Relaxed structures: SiN2

Biaxial strain was applied to SiN2 in the (001) plane. Positive strain is tensile. The atoms and the rest of the lattice relaxed, so that the only stress is the imposed one.

SiN2 (Pa-3), -2.4% biaxial strain in the (001) plane, relaxed in r2SCAN (our DFT code):
{"group": "Pbca", "cell": {"a": 4.333, "b": 4.333, "c": 4.48}, "sites": [["N", "8c", 0.0963, 0.5966, 0.9046], ["Si", "4a", 0, 0, 0]]}

SiN2 (Pa-3), -1.2% biaxial strain in the (001) plane, relaxed in r2SCAN (our DFT code):
{"group": "Pbca", "cell": {"a": 4.387, "b": 4.387, "c": 4.46}, "sites": [["N", "8c", 0.096, 0.5962, 0.9045], ["Si", "4a", 0, 0, 0]]}

SiN2 (Pa-3), +1.2% biaxial strain in the (001) plane, relaxed in r2SCAN (our DFT code):
{"group": "Pbca", "cell": {"a": 4.421, "b": 4.493, "c": 4.493}, "sites": [["N", "8c", 0.096, 0.5953, 0.9048], ["Si", "4a", 0, 0, 0]]}

SiN2 (Pa-3), +2.4% biaxial strain in the (001) plane, relaxed in r2SCAN (our DFT code):
{"group": "Pbca", "cell": {"a": 4.403, "b": 4.547, "c": 4.547}, "sites": [["N", "8c", 0.0963, 0.5948, 0.9054], ["Si", "4a", 0, 0, 0]]}

SiN2 (Pa-3), +2.4% biaxial strain in the (001) plane, relaxed in LDA (VASP):
{"group": "Pbca", "cell": {"a": 4.384, "b": 4.526, "c": 4.526}, "sites": [["N", "8c", 0.0951, 0.5938, 0.9064], ["Si", "4a", 0, 0, 0]]}

SiN2 (Pa-3), +2.4% biaxial strain in the (001) plane, other dimensions held, relaxed in r2SCAN (our DFT code):
{"group": "Pbca", "cell": {"a": 4.44, "b": 4.547, "c": 4.547}, "sites": [["N", "8c", 0.096, 0.5948, 0.9054], ["Si", "4a", 0, 0, 0]]}
